Relaxed structures: In8P5Sb3

One point defect at a time was put into In8P5Sb3: Sb-on-P antisite (site 1 of 5); In vacancy (site 2 of 8); Li interstitial. The perfect cell has 32 atoms. Its lattice was held, and the atoms relaxed.

In8P5Sb3 (Cm), relaxed in r2SCAN:
{"group": "Cm", "cell": {"a": 28.565, "b": 4.346, "c": 7.525, "beta": 94.99}, "sites": [["In", "2a", 0.0102, 0.5, 0.5054], ["In", "2a", 0.1305, 0, 0.3928], ["In", "2a", 0.1326, 0.5, 0.8601], ["In", "2a", 0.2465, 0.5, 0.2496], ["In", "2a", 0.2507, 0, 0.75], ["In", "2a", 0.3651, 0, 0.1257], ["In", "2a", 0.3666, 0.5, 0.618], ["In", "2a", 0.4992, 0.5, 0.9974], ["P", "2a", 0.1003, 0.5, 0.5325], ["P", "2a", 0.2205, 0, 0.4111], ["P", "2a", 0.2225, 0.5, 0.904], ["P", "2a", 0.3368, 0.5, 0.2791], ["P", "2a", 0.3409, 0, 0.7801], ["Sb", "2a", 0.0971, 0, 0.033], ["Sb", "2a", 0.4643, 0, 0.1651], ["Sb", "2a", 0.4664, 0.5, 0.646]]}

In8P5Sb3 (Cm), relaxed in PBEsol:
{"group": "Cm", "cell": {"a": 28.435, "b": 4.318, "c": 7.488, "beta": 95.01}, "sites": [["In", "2a", 0.0107, 0.5, 0.506], ["In", "2a", 0.1307, 0, 0.3926], ["In", "2a", 0.1328, 0.5, 0.8603], ["In", "2a", 0.2464, 0.5, 0.2496], ["In", "2a", 0.2507, 0, 0.7501], ["In", "2a", 0.365, 0, 0.1258], ["In", "2a", 0.3663, 0.5, 0.6176], ["In", "2a", 0.4989, 0.5, 0.9966], ["P", "2a", 0.1006, 0.5, 0.5326], ["P", "2a", 0.2207, 0, 0.4113], ["P", "2a", 0.2226, 0.5, 0.9043], ["P", "2a", 0.3367, 0.5, 0.2788], ["P", "2a", 0.3411, 0, 0.7803], ["Sb", "2a", 0.0969, 0, 0.0331], ["Sb", "2a", 0.4642, 0, 0.1663], ["Sb", "2a", 0.4661, 0.5, 0.6448]]}

A neutral Sb-on-P antisite (site 1 of 5) in In8P5Sb3 (Cm), 32-atom cell, relaxed in r2SCAN:
32
Lattice="0 8.6916 0 0.6596 4.3458 -7.4964 -14.2824 -2.1729 -0.009" pbc="T T T"
In 0.657 8.711 -7.488
In -13.62 10.848 -7.496
P -5.76 6.523 -6.781
P -5.82 10.859 -6.809
In -3.296 10.86 -6.586
In -3.233 6.521 -6.455
P -9.231 8.689 -5.854
P -9.168 4.348 -5.85
In -6.634 4.35 -5.622
In -6.677 8.686 -5.626
Sb -12.834 2.238 -4.879
Sb -12.848 6.454 -4.882
In -10.044 6.498 -4.657
In -10.023 2.192 -4.647
Sb -2.434 2.173 -3.987
P -2.523 6.519 -4.003
In 0.026 6.516 -3.773
In 0.331 10.867 -3.769
P -6.075 4.366 -3.07
P -6.086 8.671 -3.076
In -3.539 4.457 -2.898
In -3.546 8.582 -2.899
P -9.437 2.173 -2.096
P -9.498 6.519 -2.104
In -6.883 2.174 -1.871
In -6.962 6.518 -1.883
Sb -13.115 0.004 -1.167
Sb -13.153 4.345 -1.244
In -10.329 0.008 -0.921
In -10.349 4.339 -0.945
Sb -2.764 4.34 -0.25
Sb -2.767 0.003 -0.248

A neutral Sb-on-P antisite (site 1 of 5) in In8P5Sb3 (Cm), 32-atom cell, relaxed in PBEsol:
32
Lattice="0 8.6367 0 0.6574 4.3183 -7.4587 -14.2173 -2.1592 -0.0075" pbc="T T T"
In -13.555 10.778 -7.454
In 0.657 8.66 -7.446
P -5.801 10.79 -6.776
P -5.741 6.483 -6.749
In -3.291 10.79 -6.553
In -3.228 6.48 -6.424
P -9.128 4.32 -5.821
P -9.197 8.634 -5.824
In -6.601 4.323 -5.593
In -6.65 8.631 -5.597
Sb -12.763 2.235 -4.848
Sb -12.777 6.402 -4.849
In -9.961 2.179 -4.619
In -9.981 6.456 -4.629
Sb -2.42 2.159 -3.967
P -2.524 6.479 -3.983
In 0.006 6.475 -3.753
In 0.332 10.798 -3.758
P -6.055 4.337 -3.054
P -6.067 8.618 -3.062
In -3.533 4.427 -2.882
In -3.54 8.53 -2.884
P -9.394 2.157 -2.084
P -9.457 6.479 -2.092
In -6.847 2.16 -1.86
In -6.929 6.477 -1.873
Sb -13.049 0.005 -1.164
Sb -13.081 4.318 -1.245
In -10.271 0.008 -0.914
In -10.286 4.31 -0.938
Sb -2.751 0.004 -0.247
Sb -2.747 4.311 -0.249

A neutral In vacancy (site 2 of 8) in In8P5Sb3 (Cm), 32-atom cell, relaxed in r2SCAN:
31
Lattice="0 8.6916 0 0.6596 4.3458 -7.4964 -14.2824 -2.1729 -0.009" pbc="T T T"
In -13.522 6.581 -7.405
In -13.544 10.791 -7.406
P -5.767 6.53 -6.795
P -5.761 10.857 -6.788
In -3.222 10.854 -6.43
In -3.242 6.526 -6.32
P -9.216 4.347 -5.853
P -9.297 8.694 -5.84
In -6.662 4.35 -5.619
In -6.718 8.69 -5.618
In -10.169 2.194 -4.646
Sb -13.02 2.613 -4.642
Sb -13.01 6.086 -4.648
In -10.155 6.499 -4.646
P -2.472 2.171 -3.986
P -2.291 6.527 -4
In 0.134 10.859 -3.896
P -5.992 4.348 -3.09
P -6.016 8.692 -3.091
In -3.406 4.434 -3.027
In -3.428 8.604 -3.027
P -9.442 2.188 -2.107
P -9.448 6.505 -2.103
In -6.876 2.179 -1.896
In -6.883 6.513 -1.895
Sb -13.211 4.345 -1.585
Sb -13.148 -0.007 -1.237
In -10.318 0.003 -0.949
In -10.429 4.342 -0.939
Sb -2.719 0.029 -0.28
Sb -2.697 4.316 -0.285

A neutral In vacancy (site 2 of 8) in In8P5Sb3 (Cm), 32-atom cell, relaxed in PBEsol:
31
Lattice="0 8.6367 0 0.6574 4.3183 -7.4587 -14.2173 -2.1592 -0.0075" pbc="T T T"
In -13.449 6.554 -7.345
In -13.476 10.713 -7.348
P -5.737 6.491 -6.756
P -5.743 10.786 -6.757
In -3.215 10.783 -6.409
In -3.227 6.487 -6.27
P -9.179 4.319 -5.825
P -9.278 8.639 -5.81
In -6.634 4.322 -5.591
In -6.704 8.635 -5.589
In -10.137 2.187 -4.617
Sb -12.978 2.652 -4.582
Sb -12.971 5.989 -4.588
In -10.127 6.452 -4.622
P -2.461 2.157 -3.971
P -2.199 6.487 -3.978
In 0.131 10.789 -3.893
P -5.952 4.322 -3.076
P -5.98 8.634 -3.079
In -3.378 4.42 -3.027
In -3.403 8.537 -3.027
P -9.393 2.176 -2.095
P -9.408 6.461 -2.095
In -6.834 2.165 -1.887
In -6.854 6.471 -1.889
Sb -13.162 4.318 -1.611
Sb -13.091 -0.005 -1.232
In -10.27 0.003 -0.947
In -10.392 4.313 -0.938
Sb -2.702 0.035 -0.281
Sb -2.674 4.282 -0.287

A neutral Li interstitial in In8P5Sb3 (Cm), 32-atom cell, relaxed in r2SCAN:
33
Lattice="0 8.6916 0 0.6596 4.3458 -7.4964 -14.2824 -2.1729 -0.009" pbc="T T T"
In 0.648 8.626 -7.45
In 0.639 12.975 -7.413
Li -8.281 6.454 -6.992
P -5.778 10.798 -6.753
P -5.779 6.454 -6.744
In -3.218 6.454 -6.413
In -3.242 10.797 -6.407
P -9.237 4.311 -5.836
P -9.239 8.594 -5.836
In -6.65 4.241 -5.562
In -6.652 8.665 -5.559
Sb -12.908 2.107 -4.792
Sb -12.953 6.45 -4.821
In -10.077 2.108 -4.618
In -10.153 6.451 -4.562
P -2.545 2.109 -3.955
P -2.553 6.451 -3.954
In 0 6.447 -3.762
In 0.006 10.8 -3.762
P -6.05 4.287 -3.04
P -6.046 8.618 -3.037
In -3.49 4.278 -2.916
In -3.484 8.629 -2.917
P -9.452 6.452 -2.069
P -9.459 2.108 -2.037
In -6.86 2.107 -1.873
In -6.891 6.452 -1.839
Sb -13.217 -0.075 -1.208
Sb -13.221 4.293 -1.208
In -10.431 -0.117 -0.958
In -10.435 4.33 -0.959
Sb -2.79 -0.072 -0.212
Sb -2.787 4.286 -0.216

A neutral Li interstitial in In8P5Sb3 (Cm), 32-atom cell, relaxed in PBEsol:
33
Lattice="0 8.6367 0 0.6574 4.3183 -7.4587 -14.2173 -2.1592 -0.0075" pbc="T T T"
In 0.656 8.577 -7.429
In 0.646 12.887 -7.35
Li -8.242 6.413 -6.954
P -5.749 6.412 -6.708
P -5.755 10.729 -6.72
In -3.201 6.412 -6.381
In -3.232 10.73 -6.377
P -9.203 4.28 -5.808
P -9.204 8.544 -5.807
In -6.624 4.215 -5.534
In -6.625 8.608 -5.531
Sb -12.888 6.415 -4.806
Sb -12.842 2.089 -4.739
In -10.027 2.095 -4.588
In -10.103 6.412 -4.534
P -2.542 2.096 -3.937
P -2.547 6.409 -3.933
In -0.011 6.417 -3.76
In -0.008 10.722 -3.741
P -6.024 4.259 -3.024
P -6.018 8.564 -3.021
In -3.475 4.249 -2.897
In -3.467 8.574 -2.901
P -9.401 6.412 -2.056
P -9.415 2.094 -2.029
In -6.826 2.094 -1.857
In -6.852 6.412 -1.829
Sb -13.157 -0.086 -1.203
Sb -13.159 4.278 -1.22
In -10.384 -0.113 -0.955
In -10.386 4.302 -0.955
Sb -2.766 -0.073 -0.211
Sb -2.766 4.26 -0.213
